Relaxed structures: ZnSiO3

In ZnSiO3, every Zn atom was replaced by Mg or Cu. Each began in the structure of ZnSiO3, and the atoms and the lattice relaxed within its symmetry.

MgSiO3 (Ibam), relaxed in PBE (Quantum ESPRESSO):
{"group": "Ibam", "cell": {"a": 9.552, "b": 10.896, "c": 5.519}, "sites": [["Mg", "8g", 0, 0.2486, 0.25], ["O", "8f", 0.2475, 0.5, 0.25], ["O", "8j", 0.1086, 0.3323, 0], ["O", "8j", 0.1086, 0.1648, 0.5], ["Si", "8j", 0.2489, 0.4173, 0]]}

CuSiO3 (Ibam), spin-polarized, relaxed in PBE (Quantum ESPRESSO):
{"group": "Ibam", "cell": {"a": 8.493, "b": 10.176, "c": 5.568}, "sites": [["Cu", "8f", 0.1998, 0, 0.25], ["O", "8g", 0, 0.3151, 0.25], ["O", "8j", 0.1427, 0.1234, 0], ["O", "8j", 0.2459, 0.1271, 0.5], ["Si", "8j", 0.0958, 0.2794, 0]]}
